Computed properties of BiGaSe2Te (P3m1)

BiGaSe2Te was derived from SbGaSe2Te (P3m1; itself made from Sb2Se2Te by substitution) by replacing Sb by Bi.

Method
The geometry is from r2SCAN+D3(BJ) (VASP, 450 eV cutoff) under symmetry constraints. Single-point runs followed with PBEsol+D3(BJ) (GPAW). Values from rev-vdW-DF2 (VASP) follow a separate relaxation.

Computing times, on virtual CPUs of a shared Intel Xeon server
Method | k-points | One run
r2SCAN+D3(BJ) (VASP) | 9×9×1 | not given
r2SCAN+D3(BJ) (GPAW) | 9×9×1 | 11 min on 8 CPUs
rev-vdW-DF2 (VASP) | 9×9×1 | not given
PBEsol+D3(BJ) (GPAW) | 9×9×1 | 5.1 min on 2 CPUs
r2SCAN (GPAW) | 9×9×1 | 5.7 min on 6 CPUs
One run is the wall time to compute the 15-atom cell from scratch, at fixed geometry with those k-points, plus any analysis of its bands, orbitals and charges, which differs between methods.

A machine-learned potential finds that this structure, once disturbed, distorts and gains at least 40 meV per atom. The density of states is a broadened average over interpolated bands, and can be 20% or more from the value at the Fermi level itself.

Structure
The crystal is trigonal (P3m1). Its primitive cell in POSCAR format:
BiGaSe2Te
1.0
4.0179 0 0
-2.0089 3.4796 0
0 0 29.0203
Ga Se Bi Te
3 6 3 3
Direct
0.6667 0.3333 0.9389
0.6667 0.3333 0.7498
0.3333 0.6667 0.0568
0 0 0.9969
0 0 0.2068
0.6667 0.3333 0.3304
0.6667 0.3333 0.5675
0.3333 0.6667 0.6912
0.3333 0.6667 0.8997
0 0 0.6237
0 0 0.3991
0.3333 0.6667 0.2626
0 0 0.7963
0.6667 0.3333 0.1037
0.3333 0.6667 0.464

Properties
Formation energy (eV/atom): r2SCAN+D3(BJ) gives −0.345, rev-vdW-DF2 gives −0.294
Volume per atom (Å³): r2SCAN+D3(BJ) gives 27.05, rev-vdW-DF2 gives 27.07
Density of states within 0.4 eV of E_F (states/eV per atom): r2SCAN+D3(BJ) gives 0.19, rev-vdW-DF2 gives 0.25, PBEsol+D3(BJ) gives 0.25

It has no band gap in r2SCAN+D3(BJ), and the states at the Fermi level are mainly Se p and Te p.